Relaxed structures: RhPt2Ga2

In RhPt2Ga2, every Ga atom was replaced by Al, Ge or Sn. Each began in the structure of RhPt2Ga2, and the atoms and the lattice relaxed within its symmetry.

RhPt2Ga2 (P-3m1), relaxed in AM05 (VASP):
{"group": "P-3m1", "cell": {"a": 4.116, "c": 5.172}, "sites": [["Ga", "2d", "1/3", "2/3", 0.8182], ["Pt", "2d", "1/3", "2/3", 0.3328], ["Rh", "1a", 0, 0, 0]]}

RhPt2Ga2 (P-3m1), relaxed in vdW-DF3-opt1 (Quantum ESPRESSO):
{"group": "P-3m1", "cell": {"a": 4.132, "c": 5.21}, "sites": [["Ga", "2d", "1/3", "2/3", 0.8148], ["Pt", "2d", "1/3", "2/3", 0.3313], ["Rh", "1a", 0, 0, 0]]}

RhPt2Ga2 (P-3m1), relaxed in HSE06 (our DFT code):
{"group": "P-3m1", "cell": {"a": 4.135, "c": 5.193}, "sites": [["Ga", "2d", "1/3", "2/3", 0.8166], ["Pt", "2d", "1/3", "2/3", 0.3315], ["Rh", "1a", 0, 0, 0]]}

RhPt2Ga2 (P-3m1), relaxed in LDA (SIESTA):
{"group": "P-3m1", "cell": {"a": 4.09, "c": 5.186}, "sites": [["Ga", "2d", "1/3", "2/3", 0.8163], ["Pt", "2d", "1/3", "2/3", 0.3331], ["Rh", "1a", 0, 0, 0]]}

RhPt2Al2 (P-3m1), relaxed in PBEsol (our DFT code):
{"group": "P-3m1", "cell": {"a": 4.094, "c": 5.137}, "sites": [["Al", "2d", "1/3", "2/3", 0.8237], ["Pt", "2d", "1/3", "2/3", 0.3352], ["Rh", "1a", 0, 0, 0]]}

RhPt2Al2 (P-3m1), relaxed in AM05 (VASP):
{"group": "P-3m1", "cell": {"a": 4.09, "c": 5.128}, "sites": [["Al", "2d", "1/3", "2/3", 0.8248], ["Pt", "2d", "1/3", "2/3", 0.3357], ["Rh", "1a", 0, 0, 0]]}

RhPt2Al2 (P-3m1), relaxed in vdW-DF3-opt1 (Quantum ESPRESSO):
{"group": "P-3m1", "cell": {"a": 4.114, "c": 5.168}, "sites": [["Al", "2d", "1/3", "2/3", 0.8221], ["Pt", "2d", "1/3", "2/3", 0.3343], ["Rh", "1a", 0, 0, 0]]}

RhPt2Al2 (P-3m1), relaxed in r2SCAN+SOC (our DFT code):
{"group": "P-3m1", "cell": {"a": 4.105, "c": 5.14}, "sites": [["Al", "2d", "1/3", "2/3", 0.8239], ["Pt", "2d", "1/3", "2/3", 0.3347], ["Rh", "1a", 0, 0, 0]]}

RhPt2Al2 (P-3m1), relaxed in HSE06 (our DFT code):
{"group": "P-3m1", "cell": {"a": 4.097, "c": 5.137}, "sites": [["Al", "2d", "1/3", "2/3", 0.8227], ["Pt", "2d", "1/3", "2/3", 0.3338], ["Rh", "1a", 0, 0, 0]]}

RhPt2Ge2 (P-3m1), unstable to distortion according to a learned potential, relaxed in PBEsol (our DFT code):
{"group": "P-3m1", "cell": {"a": 4.231, "c": 5.252}, "sites": [["Ge", "2d", "1/3", "2/3", 0.7544], ["Pt", "2d", "1/3", "2/3", 0.2624], ["Rh", "1a", 0, 0, 0]]}

RhPt2Ge2 (P-3m1), unstable to distortion according to a learned potential, relaxed in AM05 (VASP):
{"group": "P-3m1", "cell": {"a": 4.224, "c": 5.237}, "sites": [["Ge", "2d", "1/3", "2/3", 0.759], ["Pt", "2d", "1/3", "2/3", 0.2651], ["Rh", "1a", 0, 0, 0]]}

RhPt2Ge2 (P-3m1), unstable to distortion according to a learned potential, relaxed in vdW-DF3-opt1 (Quantum ESPRESSO):
{"group": "P-3m1", "cell": {"a": 4.235, "c": 5.27}, "sites": [["Ge", "2d", "1/3", "2/3", 0.7488], ["Pt", "2d", "1/3", "2/3", 0.2596], ["Rh", "1a", 0, 0, 0]]}

RhPt2Ge2 (P-3m1), unstable to distortion according to a learned potential, relaxed in r2SCAN+SOC (our DFT code):
{"group": "P-3m1", "cell": {"a": 4.243, "c": 5.306}, "sites": [["Ge", "2d", "1/3", "2/3", 0.7414], ["Pt", "2d", "1/3", "2/3", 0.2537], ["Rh", "1a", 0, 0, 0]]}

RhPt2Ge2 (P-3m1), unstable to distortion according to a learned potential, relaxed in HSE06 (our DFT code):
{"group": "P-3m1", "cell": {"a": 4.24, "c": 5.266}, "sites": [["Ge", "2d", "1/3", "2/3", 0.7587], ["Pt", "2d", "1/3", "2/3", 0.2595], ["Rh", "1a", 0, 0, 0]]}

RhPt2Sn2 (P-3m1), unstable to distortion according to a learned potential, relaxed in PBEsol (our DFT code):
{"group": "P-3m1", "cell": {"a": 4.441, "c": 5.515}, "sites": [["Pt", "2d", "1/3", "2/3", 0.2087], ["Rh", "1a", 0, 0, 0], ["Sn", "2d", "1/3", "2/3", 0.7015]]}

RhPt2Sn2 (P-3m1), unstable to distortion according to a learned potential, relaxed in AM05 (VASP):
{"group": "P-3m1", "cell": {"a": 4.435, "c": 5.503}, "sites": [["Pt", "2d", "1/3", "2/3", 0.2072], ["Rh", "1a", 0, 0, 0], ["Sn", "2d", "1/3", "2/3", 0.7005]]}

RhPt2Sn2 (P-3m1), unstable to distortion according to a learned potential, relaxed in vdW-DF3-opt1 (Quantum ESPRESSO):
{"group": "P-3m1", "cell": {"a": 4.457, "c": 5.532}, "sites": [["Pt", "2d", "1/3", "2/3", 0.2127], ["Rh", "1a", 0, 0, 0], ["Sn", "2d", "1/3", "2/3", 0.705]]}

RhPt2Sn2 (P-3m1), unstable to distortion according to a learned potential, relaxed in r2SCAN+SOC (our DFT code):
{"group": "P-3m1", "cell": {"a": 4.459, "c": 5.548}, "sites": [["Pt", "2d", "1/3", "2/3", 0.2122], ["Rh", "1a", 0, 0, 0], ["Sn", "2d", "1/3", "2/3", 0.7034]]}

RhPt2Sn2 (P-3m1), unstable to distortion according to a learned potential, relaxed in HSE06 (our DFT code):
{"group": "P-3m1", "cell": {"a": 4.455, "c": 5.52}, "sites": [["Pt", "2d", "1/3", "2/3", 0.2129], ["Rh", "1a", 0, 0, 0], ["Sn", "2d", "1/3", "2/3", 0.7069]]}

RhPt2Sn2 (P-3m1), unstable to distortion according to a learned potential, relaxed in LDA (SIESTA):
{"group": "P-3m1", "cell": {"a": 4.415, "c": 5.511}, "sites": [["Pt", "2d", "1/3", "2/3", 0.2012], ["Rh", "1a", 0, 0, 0], ["Sn", "2d", "1/3", "2/3", 0.695]]}

RhPt2Sn2 (P-3m1), held on the lattice of RhPt2Ga2, relaxed in r2SCAN (our DFT code):
{"group": "P-3m1", "cell": {"a": 4.138, "c": 5.2}, "sites": [["Pt", "2d", "1/3", "2/3", 0.3357], ["Rh", "1a", 0, 0, 0], ["Sn", "2d", "1/3", "2/3", 0.817]]}

RhPt2Sn2 (P-3m1), held on the lattice of RhPt2Ga2, relaxed in PBEsol (our DFT code):
{"group": "P-3m1", "cell": {"a": 4.12, "c": 5.183}, "sites": [["Pt", "2d", "1/3", "2/3", 0.3369], ["Rh", "1a", 0, 0, 0], ["Sn", "2d", "1/3", "2/3", 0.8179]]}

RhPt2Sn2 (P-3m1), held on the lattice of RhPt2Ga2, relaxed in AM05 (VASP):
{"group": "P-3m1", "cell": {"a": 4.116, "c": 5.172}, "sites": [["Pt", "2d", "1/3", "2/3", 0.337], ["Rh", "1a", 0, 0, 0], ["Sn", "2d", "1/3", "2/3", 0.8184]]}

RhPt2Sn2 (P-3m1), held on the lattice of RhPt2Ga2, relaxed in vdW-DF3-opt1 (Quantum ESPRESSO):
{"group": "P-3m1", "cell": {"a": 4.132, "c": 5.21}, "sites": [["Pt", "2d", "1/3", "2/3", 0.3365], ["Rh", "1a", 0, 0, 0], ["Sn", "2d", "1/3", "2/3", 0.8171]]}

RhPt2Sn2 (P-3m1), held on the lattice of RhPt2Ga2, relaxed in r2SCAN+SOC (our DFT code):
{"group": "P-3m1", "cell": {"a": 4.137, "c": 5.195}, "sites": [["Pt", "2d", "1/3", "2/3", 0.3357], ["Rh", "1a", 0, 0, 0], ["Sn", "2d", "1/3", "2/3", 0.8171]]}

RhPt2Sn2 (P-3m1), held on the lattice of RhPt2Ga2, relaxed in HSE06 (our DFT code):
{"group": "P-3m1", "cell": {"a": 4.135, "c": 5.193}, "sites": [["Pt", "2d", "1/3", "2/3", 0.3366], ["Rh", "1a", 0, 0, 0], ["Sn", "2d", "1/3", "2/3", 0.8182]]}
